Relaxed structures: RhPt2Ni2Al5

Films of RhPt2Ni2Al5 with (110) faces were cut to different thicknesses. Each has the bulk's composition, and bare surfaces. Indices refer to the conventional cell of the ordered crystal (P4/mmm). The in-plane lattice was held at the bulk's, and all atoms relaxed.

RhPt2Ni2Al5 (P4/mmm), relaxed in PBEsol:
{"group": "P4/mmm", "cell": {"a": 2.939, "c": 15.131}, "sites": [["Al", "1d", 0.5, 0.5, 0.5], ["Al", "2h", 0.5, 0.5, 0.1001], ["Al", "2h", 0.5, 0.5, 0.2833], ["Ni", "2g", 0, 0, 0.1916], ["Pt", "2g", 0, 0, 0.3917], ["Rh", "1a", 0, 0, 0]]}

RhPt2Ni2Al5 (P4/mmm), relaxed in r2SCAN+rVV10:
{"group": "P4/mmm", "cell": {"a": 2.937, "c": 15.104}, "sites": [["Al", "1d", 0.5, 0.5, 0.5], ["Al", "2h", 0.5, 0.5, 0.1003], ["Al", "2h", 0.5, 0.5, 0.2832], ["Ni", "2g", 0, 0, 0.1917], ["Pt", "2g", 0, 0, 0.3915], ["Rh", "1a", 0, 0, 0]]}

The (110) surface of RhPt2Ni2Al5 (P4/mmm), 4.2 Å film, relaxed in r2SCAN:
20
Lattice="15.1287 0 0 0 4.1653 0 0 0 15.078" pbc="T T F"
Al 7.564 0 6.425
Al 4.517 0 6.478
Al 10.612 0 6.478
Rh 0 2.083 6.497
Pt 6.035 2.083 6.467
Pt 9.094 2.083 6.467
Al 1.528 0 6.563
Al 13.601 0 6.563
Ni 3.078 2.083 6.639
Ni 12.051 2.083 6.639
Ni 3.078 0 8.439
Ni 12.051 0 8.439
Al 1.528 2.083 8.515
Al 13.601 2.083 8.515
Rh 0 0 8.581
Pt 6.035 0 8.611
Pt 9.094 0 8.611
Al 4.517 2.083 8.6
Al 10.612 2.083 8.6
Al 7.564 2.083 8.653

The (110) surface of RhPt2Ni2Al5 (P4/mmm), 4.2 Å film, relaxed in PBEsol:
20
Lattice="15.1304 0 0 0 4.1561 0 0 0 15.078" pbc="T T F"
Al 7.565 0 6.402
Al 1.524 0 6.549
Al 4.516 0 6.46
Al 10.615 0 6.46
Al 13.606 0 6.549
Rh 0 2.078 6.507
Pt 6.038 2.078 6.484
Pt 9.093 2.078 6.484
Ni 3.078 2.078 6.652
Ni 12.052 2.078 6.652
Ni 3.078 0 8.426
Ni 12.052 0 8.426
Al 1.524 2.078 8.529
Al 13.606 2.078 8.529
Rh 0 0 8.571
Pt 6.038 0 8.594
Pt 9.093 0 8.594
Al 4.516 2.078 8.618
Al 10.615 2.078 8.618
Al 7.565 2.078 8.676

The (110) surface of RhPt2Ni2Al5 (P4/mmm), 4.2 Å film, relaxed in r2SCAN+rVV10:
20
Lattice="15.1056 0 0 0 4.1537 0 0 0 15.078" pbc="T T F"
Al 7.553 0 6.412
Al 4.51 0 6.469
Al 10.596 0 6.469
Rh 0 2.077 6.5
Pt 6.027 2.077 6.476
Pt 9.078 2.077 6.476
Al 1.528 0 6.558
Al 13.578 0 6.558
Ni 3.076 2.077 6.643
Ni 12.029 2.077 6.643
Ni 3.076 0 8.435
Ni 12.029 0 8.435
Al 1.528 2.077 8.52
Al 13.578 2.077 8.52
Rh 0 0 8.578
Pt 6.027 0 8.602
Pt 9.078 0 8.602
Al 4.51 2.077 8.609
Al 10.596 2.077 8.609
Al 7.553 2.077 8.666

The (110) surface of RhPt2Ni2Al5 (P4/mmm), 6.2 Å film, relaxed in r2SCAN:
30
Lattice="15.1287 0 0 0 4.1653 0 0 0 17.1559" pbc="T T F"
Al 4.395 0 6.405
Al 7.564 0 6.358
Al 10.734 0 6.405
Al 1.527 0 6.468
Al 13.602 0 6.468
Rh 0 2.083 6.562
Pt 5.94 2.083 6.569
Pt 9.189 2.083 6.569
Ni 2.958 2.083 6.675
Ni 12.171 2.083 6.675
Rh 0 0 8.578
Ni 2.951 0 8.578
Pt 5.978 0 8.578
Pt 9.151 0 8.578
Ni 12.178 0 8.578
Al 1.484 2.083 8.578
Al 4.385 2.083 8.578
Al 7.564 2.083 8.578
Al 10.744 2.083 8.578
Al 13.645 2.083 8.578
Ni 2.958 2.083 10.481
Ni 12.171 2.083 10.481
Rh 0 2.083 10.594
Pt 5.94 2.083 10.586
Pt 9.189 2.083 10.586
Al 1.527 0 10.688
Al 13.602 0 10.688
Al 4.395 0 10.751
Al 7.564 0 10.797
Al 10.734 0 10.751

The (110) surface of RhPt2Ni2Al5 (P4/mmm), 6.2 Å film, relaxed in PBEsol:
30
Lattice="15.1304 0 0 0 4.1561 0 0 0 17.1559" pbc="T T F"
Al 4.394 0 6.403
Al 7.565 0 6.354
Al 10.737 0 6.403
Al 1.519 0 6.462
Al 13.611 0 6.462
Rh 0 2.078 6.57
Pt 5.941 2.078 6.58
Pt 9.19 2.078 6.58
Ni 2.955 2.078 6.674
Ni 12.176 2.078 6.674
Rh 0 0 8.578
Ni 2.951 0 8.578
Pt 5.983 0 8.578
Pt 9.147 0 8.578
Ni 12.179 0 8.578
Al 1.485 2.078 8.578
Al 4.379 2.078 8.578
Al 7.565 2.078 8.578
Al 10.751 2.078 8.578
Al 13.645 2.078 8.578
Ni 2.955 2.078 10.482
Ni 12.176 2.078 10.482
Rh 0 2.078 10.586
Pt 5.941 2.078 10.576
Pt 9.19 2.078 10.576
Al 1.519 0 10.694
Al 13.611 0 10.694
Al 4.394 0 10.753
Al 7.565 0 10.802
Al 10.737 0 10.753

The (110) surface of RhPt2Ni2Al5 (P4/mmm), 6.2 Å film, relaxed in r2SCAN+rVV10:
30
Lattice="15.1056 0 0 0 4.1537 0 0 0 17.1559" pbc="T T F"
Al 4.39 0 6.403
Al 7.553 0 6.352
Al 10.716 0 6.403
Al 1.525 0 6.465
Al 13.58 0 6.465
Rh 0 2.077 6.565
Pt 5.935 2.077 6.575
Pt 9.171 2.077 6.575
Ni 2.954 2.077 6.679
Ni 12.151 2.077 6.679
Rh 0 0 8.578
Ni 2.948 0 8.578
Pt 5.97 0 8.578
Pt 9.135 0 8.578
Ni 12.158 0 8.578
Al 1.483 2.077 8.578
Al 4.379 2.077 8.578
Al 7.553 2.077 8.578
Al 10.727 2.077 8.578
Al 13.622 2.077 8.578
Ni 2.954 2.077 10.477
Ni 12.151 2.077 10.477
Rh 0 2.077 10.591
Pt 5.935 2.077 10.581
Pt 9.171 2.077 10.581
Al 1.525 0 10.69
Al 13.58 0 10.69
Al 4.39 0 10.753
Al 7.553 0 10.804
Al 10.716 0 10.753

The (110) surface of RhPt2Ni2Al5 (P4/mmm), 8.3 Å film, relaxed in r2SCAN:
40
Lattice="15.1287 0 0 0 4.1653 0 0 0 19.2339" pbc="T T F"
Al 4.38 0 6.43
Al 7.564 0 6.382
Al 10.749 0 6.43
Al 1.519 0 6.456
Al 13.609 0 6.456
Rh 0 2.083 6.568
Pt 5.893 2.083 6.582
Pt 9.236 2.083 6.582
Ni 2.911 2.083 6.655
Ni 12.217 2.083 6.655
Al 7.564 2.083 8.478
Rh 0 0 8.611
Ni 2.93 0 8.624
Pt 5.972 0 8.637
Pt 9.156 0 8.637
Ni 12.199 0 8.624
Al 1.495 2.083 8.567
Al 4.333 2.083 8.561
Al 10.796 2.083 8.561
Al 13.634 2.083 8.567
Rh 0 2.083 10.623
Ni 2.93 2.083 10.61
Pt 5.972 2.083 10.597
Pt 9.156 2.083 10.597
Ni 12.199 2.083 10.61
Al 1.495 0 10.667
Al 4.333 0 10.673
Al 10.796 0 10.673
Al 13.634 0 10.667
Al 7.564 0 10.755
Ni 2.911 0 12.579
Ni 12.217 0 12.579
Rh 0 0 12.666
Pt 5.893 0 12.652
Pt 9.236 0 12.652
Al 1.519 2.083 12.778
Al 4.38 2.083 12.804
Al 10.749 2.083 12.804
Al 13.609 2.083 12.778
Al 7.564 2.083 12.852

The (110) surface of RhPt2Ni2Al5 (P4/mmm), 8.3 Å film, relaxed in PBEsol:
40
Lattice="15.1304 0 0 0 4.1561 0 0 0 19.2339" pbc="T T F"
Al 1.506 0 6.443
Al 4.375 0 6.428
Al 7.565 0 6.378
Al 10.755 0 6.428
Al 13.625 0 6.443
Rh 0 2.078 6.578
Pt 5.897 2.078 6.6
Pt 9.233 2.078 6.6
Ni 2.907 2.078 6.656
Ni 12.224 2.078 6.656
Al 7.565 2.078 8.493
Rh 0 0 8.613
Ni 2.924 0 8.618
Pt 5.968 0 8.64
Pt 9.162 0 8.64
Ni 12.206 0 8.618
Al 1.492 2.078 8.572
Al 4.325 2.078 8.567
Al 10.806 2.078 8.567
Al 13.638 2.078 8.572
Rh 0 2.078 10.621
Ni 2.924 2.078 10.616
Pt 5.968 2.078 10.594
Pt 9.162 2.078 10.594
Ni 12.206 2.078 10.616
Al 1.492 0 10.662
Al 4.325 0 10.667
Al 7.565 0 10.741
Al 10.806 0 10.667
Al 13.638 0 10.662
Ni 2.907 0 12.578
Pt 5.897 0 12.634
Pt 9.233 0 12.634
Ni 12.224 0 12.578
Rh 0 0 12.656
Al 1.506 2.078 12.791
Al 4.375 2.078 12.806
Al 10.755 2.078 12.806
Al 13.625 2.078 12.791
Al 7.565 2.078 12.856

The (110) surface of RhPt2Ni2Al5 (P4/mmm), 8.3 Å film, relaxed in r2SCAN+rVV10:
40
Lattice="15.1056 0 0 0 4.1537 0 0 0 19.2339" pbc="T T F"
Al 4.374 0 6.428
Al 7.553 0 6.379
Al 10.732 0 6.428
Al 1.518 0 6.454
Al 13.588 0 6.454
Rh 0 2.077 6.574
Pt 5.888 2.077 6.592
Pt 9.217 2.077 6.592
Ni 2.909 2.077 6.661
Ni 12.197 2.077 6.661
Al 7.553 2.077 8.486
Rh 0 0 8.612
Ni 2.925 0 8.624
Pt 5.962 0 8.639
Pt 9.144 0 8.639
Ni 12.18 0 8.624
Al 1.494 2.077 8.57
Al 4.325 2.077 8.564
Al 10.78 2.077 8.564
Al 13.612 2.077 8.57
Rh 0 2.077 10.622
Ni 2.925 2.077 10.61
Pt 5.962 2.077 10.594
Pt 9.144 2.077 10.594
Ni 12.18 2.077 10.61
Al 1.494 0 10.664
Al 4.325 0 10.67
Al 7.553 0 10.748
Al 10.78 0 10.67
Al 13.612 0 10.664
Ni 2.909 0 12.573
Pt 5.888 0 12.642
Pt 9.217 0 12.642
Ni 12.197 0 12.573
Rh 0 0 12.66
Al 1.518 2.077 12.78
Al 4.374 2.077 12.806
Al 10.732 2.077 12.806
Al 13.588 2.077 12.78
Al 7.553 2.077 12.855
